Cubic Sr4TiCr6O16 from first principles

The starting structure is that of Sr4Al6WO16 (I-43m), with Al replaced by Cr, and W replaced by Ti.

Method
VASP relaxed the atoms and the lattice in PBE+U, with PBE PAW potentials (O, Ti_pv, Cr_pv, Sr_sv), a 520 eV cutoff, Gaussian smearing of 0.05 eV, U = 3.7 eV on Cr d and 3×3×3 k-points along the computed cell's own vectors. r2SCAN was run once at that geometry, with no U, from the same starting spins. Its potential for Cr has the 3p shell in the core. The spins are collinear and spin–orbit coupling is left out, so no moment has an orbital part. An atom's moment is the part within a sphere round it, so the atoms' moments needn't add up to the cell's. In a test, such moments on V to Ni lay typically 0.2 to 0.4 μB from measured ordered moments. In a test, a search of spin orders like the one below ended with antiparallel spins for three in four known antiferromagnets, and with parallel ones for seven in eight ferromagnets.

Computing times, on virtual CPUs of a shared server
Method | k-points | Work | Runs | Total CPU time
PBE+U (VASP) | 3×3×3 | 1 cell of 27 atoms, relaxed | 9 | 5.6 h
r2SCAN (VASP) | 3×3×3 | 1 cell of 27 atoms, fixed geometry | 1 | 26 min
A total includes any relaxation, mostly from another method's geometry, and further runs for band edges, spin states, other properties or references, whose cells and meshes can differ.

A machine-learned potential finds that the relaxed structure, once disturbed, distorts and gains about 13 meV per atom or more. In a metal, r2SCAN tends to overstate moments. The PBE+U formation energy is against the pure elements, each relaxed by the same method but with no U on Cr. It includes the fitted corrections of Wang et al. (2021) that the Materials Project uses: −0.687 eV for each O and −1.999 eV for each Cr. In a test on known compounds, such values lay typically 0.05 eV per atom from measured enthalpies, and over 0.18 in one case of ten. It doesn't show whether the crystal is stable against other compounds.

Results
Net spin moment of the 27-atom cell: PBE+U gives 16.01 μB, r2SCAN gives 15.99 μB
Formation energy: PBE+U gives −2.409 eV/atom
Volume: PBE+U gives 18.91 Å³ per atom

In PBE+U the state given has parallel spins, and no gap or one of under 0.1 eV. Its spins started with sizes of 0.6 μB on Ti and 4 μB on Cr. The crystal was first relaxed from a start with parallel spins, and two other patterns of signs were then tried at that geometry. The first state is the one given. The nearest other had antiparallel spins that don't cancel, with a net moment of 12.00 μB for this cell, and lay 86 meV per atom of Cr above it. An order that wasn't tried may lie lower. The relaxation kept the symmetry of the atoms and their starting spins. Any distortions of under 0.02 Å were then averaged out.

Structure
The crystal is cubic, I-43m (No. 217), with a = 10.070 Å. These and the sites are of the conventional cell, and the computed one has 27 atoms.

Element | Site | Position | Spin moment in PBE+U (μB) | Spin moment in r2SCAN (μB)
O | 24g | 0.0205, 0.3433, 0.3433 | −0.10 | −0.05
O | 8c | 0.1055, 0.1055, 0.8945 | −0.01 | 0.00
Ti | 2a | 0, 0, 0 | 0.00 | 0.00
Cr | 12d | 0, 1/4, 1/2 | 2.78 | 2.65
Sr | 8c | 0.2680, 0.2680, 0.2680 | 0.00 | 0.00